Relaxed structures: Sc5In2N7

Biaxial strain was applied to Sc5In2N7 in the (001) plane. Positive strain is tensile. Indices refer to the conventional cell of the ordered crystal (C2/m). On the cubic axes of the simpler crystal in which Sc and In aren't told apart, (001) is of the type {331}. The atoms and the rest of the lattice relaxed, so that the only stress is the imposed one.

Sc5In2N7 (C2/m), relaxed in r2SCAN (VASP):
{"group": "C2/m", "cell": {"a": 14.058, "b": 3.231, "c": 7.857, "beta": 111.94}, "sites": [["In", "4i", 0.1417, 0, 0.426], ["N", "2c", 0, 0, 0.5], ["N", "4i", 0.068, 0.5, 0.2051], ["N", "4i", 0.1431, 0, 0.9274], ["N", "4i", 0.2149, 0.5, 0.6514], ["Sc", "2a", 0, 0, 0], ["Sc", "4i", 0.072, 0.5, 0.7152], ["Sc", "4i", 0.214, 0.5, 0.1418]]}

Sc5In2N7 (C2/m), -0.75% biaxial strain in the (001) plane, relaxed in r2SCAN (VASP):
{"group": "C2/m", "cell": {"a": 13.952, "b": 3.207, "c": 7.874, "beta": 111.67}, "sites": [["In", "4i", 0.1417, 0, 0.4259], ["N", "2c", 0, 0, 0.5], ["N", "4i", 0.0678, 0.5, 0.2048], ["N", "4i", 0.1431, 0, 0.9274], ["N", "4i", 0.2151, 0.5, 0.6515], ["Sc", "2a", 0, 0, 0], ["Sc", "4i", 0.0719, 0.5, 0.7153], ["Sc", "4i", 0.2139, 0.5, 0.1416]]}

Sc5In2N7 (C2/m), -0.75% biaxial strain in the (001) plane, relaxed in PBEsol (VASP):
{"group": "C2/m", "cell": {"a": 13.863, "b": 3.188, "c": 7.82, "beta": 111.64}, "sites": [["In", "4i", 0.1415, 0, 0.4254], ["N", "2c", 0, 0, 0.5], ["N", "4i", 0.0673, 0.5, 0.2034], ["N", "4i", 0.1431, 0, 0.9272], ["N", "4i", 0.2152, 0.5, 0.6529], ["Sc", "2a", 0, 0, 0], ["Sc", "4i", 0.072, 0.5, 0.7154], ["Sc", "4i", 0.2139, 0.5, 0.1413]]}

Sc5In2N7 (C2/m), -1.5% biaxial strain in the (001) plane, relaxed in r2SCAN (VASP):
{"group": "C2/m", "cell": {"a": 13.847, "b": 3.183, "c": 7.892, "beta": 111.38}, "sites": [["In", "4i", 0.1417, 0, 0.4258], ["N", "2c", 0, 0, 0.5], ["N", "4i", 0.0676, 0.5, 0.2046], ["N", "4i", 0.1431, 0, 0.9273], ["N", "4i", 0.2153, 0.5, 0.6517], ["Sc", "2a", 0, 0, 0], ["Sc", "4i", 0.0719, 0.5, 0.7153], ["Sc", "4i", 0.2138, 0.5, 0.1413]]}

Sc5In2N7 (C2/m), -1.5% biaxial strain in the (001) plane, relaxed in PBEsol (VASP):
{"group": "C2/m", "cell": {"a": 13.759, "b": 3.164, "c": 7.841, "beta": 111.35}, "sites": [["In", "4i", 0.1416, 0, 0.4253], ["N", "2c", 0, 0, 0.5], ["N", "4i", 0.067, 0.5, 0.2031], ["N", "4i", 0.1432, 0, 0.9272], ["N", "4i", 0.2155, 0.5, 0.653], ["Sc", "2a", 0, 0, 0], ["Sc", "4i", 0.072, 0.5, 0.7155], ["Sc", "4i", 0.2138, 0.5, 0.141]]}

Sc5In2N7 (C2/m), -2.25% biaxial strain in the (001) plane, relaxed in r2SCAN (VASP):
{"group": "C2/m", "cell": {"a": 13.741, "b": 3.159, "c": 7.912, "beta": 111.08}, "sites": [["In", "4i", 0.1417, 0, 0.4256], ["N", "2c", 0, 0, 0.5], ["N", "4i", 0.0674, 0.5, 0.2043], ["N", "4i", 0.1432, 0, 0.9273], ["N", "4i", 0.2155, 0.5, 0.6518], ["Sc", "2a", 0, 0, 0], ["Sc", "4i", 0.0719, 0.5, 0.7154], ["Sc", "4i", 0.2137, 0.5, 0.1411]]}

Sc5In2N7 (C2/m), -2.25% biaxial strain in the (001) plane, relaxed in PBEsol (VASP):
{"group": "C2/m", "cell": {"a": 13.654, "b": 3.14, "c": 7.862, "beta": 111.05}, "sites": [["In", "4i", 0.1416, 0, 0.4251], ["N", "2c", 0, 0, 0.5], ["N", "4i", 0.0668, 0.5, 0.2028], ["N", "4i", 0.1432, 0, 0.9271], ["N", "4i", 0.2157, 0.5, 0.6531], ["Sc", "2a", 0, 0, 0], ["Sc", "4i", 0.072, 0.5, 0.7155], ["Sc", "4i", 0.2136, 0.5, 0.1407]]}

Sc5In2N7 (C2/m), -2.25% biaxial strain in the (001) plane, other dimensions held, relaxed in r2SCAN (VASP):
{"group": "C2/m", "cell": {"a": 13.741, "b": 3.159, "c": 7.833, "beta": 111.5}, "sites": [["In", "4i", 0.1417, 0, 0.4258], ["N", "2c", 0, 0, 0.5], ["N", "4i", 0.0677, 0.5, 0.2047], ["N", "4i", 0.1431, 0, 0.9273], ["N", "4i", 0.2152, 0.5, 0.6516], ["Sc", "2a", 0, 0, 0], ["Sc", "4i", 0.0718, 0.5, 0.7153], ["Sc", "4i", 0.2139, 0.5, 0.1414]]}

Sc5In2N7 (C2/m), -2.25% biaxial strain in the (001) plane, other dimensions held, relaxed in PBEsol (VASP):
{"group": "C2/m", "cell": {"a": 13.654, "b": 3.14, "c": 7.777, "beta": 111.47}, "sites": [["In", "4i", 0.1416, 0, 0.4254], ["N", "2c", 0, 0, 0.5], ["N", "4i", 0.0671, 0.5, 0.2032], ["N", "4i", 0.1431, 0, 0.9272], ["N", "4i", 0.2153, 0.5, 0.6529], ["Sc", "2a", 0, 0, 0], ["Sc", "4i", 0.0719, 0.5, 0.7154], ["Sc", "4i", 0.2138, 0.5, 0.1411]]}
